Relaxed structures: Hf3ZnGa3

In Hf3ZnGa3, one Ga atom in 18 (next to 1 Ga, 5 Hf and 3 Zn) was replaced by Ge or Cd. All runs used one cell of 42 atoms, in which the atoms and the lattice relaxed.

Ge substituting for Ga (next to 1 Ga, 5 Hf and 3 Zn) in Hf3ZnGa3 (C2/m), 1 in 18, relaxed in r2SCAN:
42
Lattice="5.0534 5.9183 -0.0072 -5.0534 5.9183 0.0072 -4.2703 0 12.4187" pbc="T T T"
Ga 0.851 1.963 0.913
Ga 0.854 5.918 0.914
Ga 0.851 9.874 0.913
Hf -1.423 3.945 0.965
Hf 3.626 5.918 0.965
Hf -1.423 7.892 0.965
Ga -0.795 1.976 2.8
Hf 1.474 3.933 2.78
Hf -3.579 5.918 2.806
Ga -0.784 5.918 2.792
Hf 1.474 7.903 2.78
Ga -0.795 9.861 2.8
Hf -1.458 3.956 4.625
Hf -6.522 5.918 4.615
Hf -1.458 7.88 4.625
Zn -4.378 3.943 4.788
Zn 0.701 5.918 4.762
Zn -4.378 7.893 4.788
Ga -3.282 1.975 5.666
Ge -3.238 5.918 5.672
Ga -3.282 9.862 5.666
Ga -1.02 1.974 6.753
Ga -0.926 5.918 6.76
Ga -1.02 9.862 6.753
Zn 0.09 3.925 7.64
Zn -4.987 5.918 7.648
Zn 0.09 7.912 7.64
Hf -2.814 3.962 7.794
Hf 2.227 5.918 7.795
Hf -2.814 7.874 7.794
Ga -3.478 1.981 9.615
Hf -5.74 3.944 9.639
Ga -3.48 5.918 9.621
Hf -0.691 5.918 9.621
Hf -5.74 7.892 9.639
Ga -3.478 9.856 9.615
Hf -7.897 5.918 11.445
Ga -5.117 1.969 11.504
Hf -2.843 3.943 11.453
Ga -5.117 5.918 11.507
Hf -2.843 7.894 11.453
Ga -5.117 9.867 11.504

Ge substituting for Ga (next to 1 Ga, 5 Hf and 3 Zn) in Hf3ZnGa3 (C2/m), 1 in 18, relaxed in PBEsol:
42
Lattice="5.0253 5.8764 -0.0037 -5.0253 5.8764 0.0037 -4.2379 0 12.3547" pbc="T T T"
Ga 0.85 1.949 0.909
Ga 0.853 5.876 0.909
Ga 0.85 9.804 0.909
Hf -1.419 3.917 0.957
Hf 3.603 5.876 0.961
Hf -1.419 7.836 0.957
Ga -0.796 1.962 2.782
Hf 1.466 3.906 2.768
Hf -3.558 5.876 2.791
Ga -0.786 5.876 2.774
Hf 1.466 7.847 2.768
Ga -0.796 9.79 2.782
Hf -1.453 3.928 4.599
Hf -6.489 5.876 4.585
Hf -1.453 7.824 4.599
Zn 0.696 5.876 4.729
Zn -4.355 3.916 4.754
Zn -4.355 7.837 4.754
Ga -3.265 1.96 5.641
Ge -3.22 5.876 5.646
Ga -3.265 9.793 5.641
Ga -1.004 1.96 6.714
Ga -0.912 5.876 6.72
Ga -1.004 9.793 6.714
Zn 0.1 3.897 7.612
Zn -4.948 5.876 7.614
Zn 0.1 7.856 7.612
Hf -2.787 3.935 7.756
Hf 2.227 5.876 7.762
Hf -2.787 7.818 7.756
Ga -3.444 1.968 9.568
Hf -5.701 3.916 9.588
Ga -3.446 5.876 9.575
Hf -0.681 5.876 9.574
Hf -5.701 7.836 9.588
Ga -3.444 9.785 9.568
Ga -5.084 1.955 11.445
Hf -2.815 3.915 11.397
Hf -7.841 5.876 11.384
Ga -5.084 5.876 11.447
Hf -2.815 7.837 11.397
Ga -5.084 9.798 11.445

Cd substituting for Ga (next to 1 Ga, 5 Hf and 3 Zn) in Hf3ZnGa3 (C2/m), 1 in 18, relaxed in r2SCAN:
42
Lattice="5.0388 5.9784 0.0005 -5.0388 5.9784 -0.0005 -4.2391 0 12.4353" pbc="T T T"
Ga 0.848 2.017 0.908
Ga 0.842 5.978 0.903
Ga 0.848 9.94 0.908
Hf -1.419 3.991 0.965
Hf 3.621 5.978 0.957
Hf -1.419 7.965 0.965
Hf -3.586 5.978 2.703
Ga -0.804 1.989 2.781
Hf 1.453 4.009 2.771
Ga -0.798 5.978 2.819
Hf 1.453 7.947 2.771
Ga -0.804 9.968 2.781
Hf -1.402 3.962 4.606
Hf -6.431 5.978 4.627
Hf -1.402 7.995 4.606
Zn -4.323 3.92 4.709
Zn -4.323 8.036 4.709
Zn 0.727 5.978 4.795
Ga -3.234 1.994 5.676
Cd -3.35 5.978 5.719
Ga -3.234 9.963 5.676
Ga -0.933 1.981 6.751
Ga -0.978 5.978 6.789
Ga -0.933 9.976 6.751
Zn 0.093 3.984 7.652
Zn 0.093 7.973 7.652
Zn -5.022 5.978 7.764
Hf 2.206 5.978 7.793
Hf -2.789 3.937 7.866
Hf -2.789 8.02 7.866
Ga -3.454 1.965 9.645
Ga -3.439 5.978 9.625
Ga -3.454 9.991 9.645
Hf -5.702 3.975 9.668
Hf -0.65 5.978 9.675
Hf -5.702 7.982 9.668
Ga -5.1 1.995 11.528
Hf -2.833 3.988 11.452
Hf -7.87 5.978 11.505
Ga -5.096 5.978 11.512
Hf -2.833 7.969 11.452
Ga -5.1 9.962 11.528

Cd substituting for Ga (next to 1 Ga, 5 Hf and 3 Zn) in Hf3ZnGa3 (C2/m), 1 in 18, relaxed in PBEsol:
42
Lattice="5.0115 5.9346 0.0034 -5.0115 5.9346 -0.0034 -4.2089 0 12.3687" pbc="T T T"
Ga 0.847 2.002 0.903
Ga 0.841 5.935 0.896
Ga 0.847 9.867 0.903
Hf -1.413 3.962 0.959
Hf 3.599 5.935 0.955
Hf -1.413 7.907 0.959
Hf -3.564 5.935 2.691
Ga -0.806 1.975 2.763
Hf 1.447 3.98 2.757
Ga -0.796 5.935 2.799
Hf 1.447 7.889 2.757
Ga -0.806 9.895 2.763
Hf -1.403 3.936 4.577
Hf -6.399 5.935 4.596
Hf -1.403 7.934 4.577
Zn -4.304 3.892 4.674
Zn -4.304 7.977 4.674
Zn 0.72 5.935 4.763
Ga -3.218 1.98 5.651
Cd -3.332 5.935 5.693
Ga -3.218 9.889 5.651
Ga -0.92 1.968 6.709
Ga -0.966 5.935 6.744
Ga -0.92 9.901 6.709
Zn 0.103 3.955 7.62
Zn 0.103 7.914 7.62
Zn -4.984 5.935 7.729
Hf -2.76 3.911 7.829
Hf 2.208 5.935 7.758
Hf -2.76 7.958 7.829
Ga -3.423 1.95 9.596
Hf -5.666 3.944 9.615
Ga -3.408 5.935 9.578
Hf -0.641 5.935 9.623
Hf -5.666 7.925 9.615
Ga -3.423 9.92 9.596
Hf -2.808 3.957 11.392
Hf -7.818 5.935 11.442
Ga -5.066 5.935 11.45
Hf -2.808 7.912 11.392
Ga -5.069 1.98 11.467
Ga -5.069 9.889 11.467
